Relaxed structures: InGa3Te4

The amount of Si in InGa3Te4 was varied, by putting it in place of one Ga atom (site 1 of 6) in cells of 48 and 16 atoms. In each cell the atoms and the lattice relaxed.

Si substituting for Ga (site 1 of 6) in InGa3Te4 (P3m1), 5.56% Si, relaxed in r2SCAN+D3(BJ) (VASP):
{"group": "P31m", "cell": {"a": 7.153, "c": 34.2}, "sites": [["Ga", "1a", 0, 0, 0.5438], ["Ga", "1a", 0, 0, 0.963], ["Ga", "2b", "1/3", "2/3", 0.0323], ["Ga", "2b", "1/3", "2/3", 0.5438], ["Ga", "2b", "1/3", "2/3", 0.9614], ["Ga", "3c", 0, 0.6666, 0.7892], ["Ga", "3c", 0, 0.6666, 0.7182], ["Ga", "3c", 0, 0.6667, 0.2049], ["In", "1a", 0, 0, 0.4677], ["In", "2b", "1/3", "2/3", 0.4677], ["In", "3c", 0, 0.6668, 0.2811], ["Si", "1a", 0, 0, 0.0345], ["Te", "3c", 0, 0.3333, 0.6822], ["Te", "3c", 0, 0.3334, 0.3243], ["Te", "3c", 0, 0.3335, 0.8253], ["Te", "3c", 0, 0.3338, 0.1684], ["Te", "3c", 0, 0.6666, 0.5801], ["Te", "3c", 0, 0.6667, 0.4246], ["Te", "3c", 0, 0.6695, 0.9266], ["Te", "3c", 0, 0.6737, 0.0686]]}

Si substituting for Ga (site 1 of 6) in InGa3Te4 (P3m1), 5.56% Si, relaxed in PBE+D3(BJ) (VASP):
{"group": "P31m", "cell": {"a": 7.166, "c": 33.406}, "sites": [["Ga", "1a", 0, 0, 0.545], ["Ga", "1a", 0, 0, 0.9621], ["Ga", "2b", "1/3", "2/3", 0.0334], ["Ga", "2b", "1/3", "2/3", 0.5451], ["Ga", "2b", "1/3", "2/3", 0.9604], ["Ga", "3c", 0, 0.6667, 0.717], ["Ga", "3c", 0, 0.6667, 0.7902], ["Ga", "3c", 0, 0.6673, 0.2036], ["In", "1a", 0, 0, 0.4668], ["In", "2b", "1/3", "2/3", 0.4668], ["In", "3c", 0, 0.6671, 0.2821], ["Si", "1a", 0, 0, 0.0355], ["Te", "3c", 0, 0.3333, 0.6795], ["Te", "3c", 0, 0.3336, 0.3271], ["Te", "3c", 0, 0.3337, 0.828], ["Te", "3c", 0, 0.3346, 0.1655], ["Te", "3c", 0, 0.6667, 0.422], ["Te", "3c", 0, 0.6667, 0.5827], ["Te", "3c", 0, 0.6696, 0.9241], ["Te", "3c", 0, 0.6753, 0.0714]]}

Si substituting for Ga (site 1 of 6) in InGa3Te4 (P3m1), 16.7% Si, relaxed in r2SCAN+D3(BJ) (VASP):
16
Lattice="4.1504 0 0 -2.0752 3.5944 0 0 0 33.9154" pbc="T T T"
Si 0 0 1.202
Te 2.075 1.198 2.256
Te 0 2.396 5.637
Ga 2.075 1.198 6.876
In 2.075 1.198 9.484
Te 0 2.396 10.948
Te 2.075 1.198 14.366
In 0 0 15.827
Ga 0 0 18.431
Te 2.075 1.198 19.662
Te 0 2.396 23.166
Ga 2.075 1.198 24.387
Ga 2.075 1.198 26.818
Te 0 2.396 28.039
Te 2.075 1.198 31.521
Ga 0 0 32.705

Si substituting for Ga (site 1 of 6) in InGa3Te4 (P3m1), 16.7% Si, relaxed in PBE+D3(BJ) (VASP):
16
Lattice="4.1596 0 0 -2.0798 3.6023 0 0 0 33.0858" pbc="T T T"
Si 0 0 1.203
Te 2.08 1.201 2.267
Te 0 2.402 5.393
Ga 2.08 1.201 6.659
In 2.08 1.201 9.283
Te 0 2.402 10.772
Te 2.08 1.201 13.931
In 0 0 15.414
Ga 0 0 18.031
Te 2.08 1.201 19.281
Te 0 2.402 22.515
Ga 2.08 1.201 23.756
Ga 2.08 1.201 26.203
Te 0 2.402 27.448
Te 2.08 1.201 30.661
Ga 0 0 31.868
